Hexagonal Li5Ag3CrO6 from first principles

The starting structure is that of Li8TiO6 (P63cm), with Ti replaced by Cr, and the Li on one of its sites replaced by Ag.

VASP relaxed the atoms and the lattice in PBE+U, with PBE PAW potentials (Li_sv, O, Cr_pv, Ag), a 520 eV cutoff, Gaussian smearing of 0.05 eV, U = 3.7 eV on Cr d and 5×5×2 k-points along the computed cell's own vectors. r2SCAN was run once at that geometry, with no U, from the same starting spins. Its potential for Cr has the 3p shell in the core. The spins are collinear and spin–orbit coupling is left out, so no moment has an orbital part. An atom's moment is the part within a sphere round it, so the atoms' moments needn't add up to the cell's. In a test, such moments on V to Ni lay typically 0.2 to 0.4 μB from measured ordered moments. In a test, a search of spin orders like the one below ended with antiparallel spins for three in four known antiferromagnets, and with parallel ones for seven in eight ferromagnets.

Computing times, on virtual CPUs of a shared Intel Xeon server
Method | k-points | Work | Runs | Total CPU time
PBE+U (VASP) | 5×5×2 | 1 cell of 30 atoms, relaxed | 4 | 3.3 h
r2SCAN (VASP) | 5×5×2 | 1 cell of 30 atoms, fixed geometry | 1 | 1.7 h
A total includes any relaxation, mostly from another method's geometry, and further runs for band edges, spin states, other properties or references, whose cells and meshes can differ.

A machine-learned potential finds that the relaxed structure, once disturbed, distorts and gains about 30 meV per atom or more. The atoms moved far, or the cell changed much in shape, as it relaxed. So its bonds may not be those of the starting structure. The PBE+U formation energy is against the pure elements, each relaxed by the same method but with no U on Cr. It includes the fitted corrections of Wang et al. (2021) that the Materials Project uses: −0.687 eV for each O and −1.999 eV for each Cr. In a test on known compounds, such values lay typically 0.05 eV per atom from measured enthalpies, and over 0.18 in one case of ten. It doesn't show whether the crystal is stable against other compounds.

The crystal is hexagonal, P63cm (No. 185), with a = 5.647 Å, c = 12.866 Å. These and the sites are of the conventional cell, and the computed one has 30 atoms.

Element | Site | Position | Spin moment in PBE+U (μB) | Spin moment in r2SCAN (μB)
Li | 6c | 0, 0.6611, 0.1212 | 0.00 | 0.00
Li | 4b | 1/3, 2/3, 0.4859 | 0.00 | 0.00
O | 6c | 0, 0.3165, 0.4531 | −0.03 | −0.01
O | 4b | 1/3, 2/3, 0.1530 | 0.00 | 0.00
O | 2a | 0, 0, 0.1165 | 0.01 | 0.05
Cr | 2a | 0, 0, 0.4767 | 1.99 | 1.86
Ag | 6c | 0, 0.3809, 0.2839 | 0.00 | 0.00

Property | Method and value
Net spin moment of the 30-atom cell | PBE+U gives 4.00 μB, r2SCAN gives 4.00 μB
Formation energy | PBE+U gives −1.567 eV/atom
Volume | PBE+U gives 11.84 Å³ per atom

In PBE+U the state given has parallel spins, and a gap at the computed k-points. Its spins started with sizes of 4 μB on Cr. The crystal was first relaxed from a start with parallel spins, and one other pattern of signs was then tried at that geometry. The first state is the one given. The other had antiparallel spins that cancel, and lay within 1 meV per atom of Cr of it, above or below. So small a difference leaves the true order open. The relaxation kept the symmetry of the atoms and their starting spins. Any distortions of under 0.02 Å were then averaged out.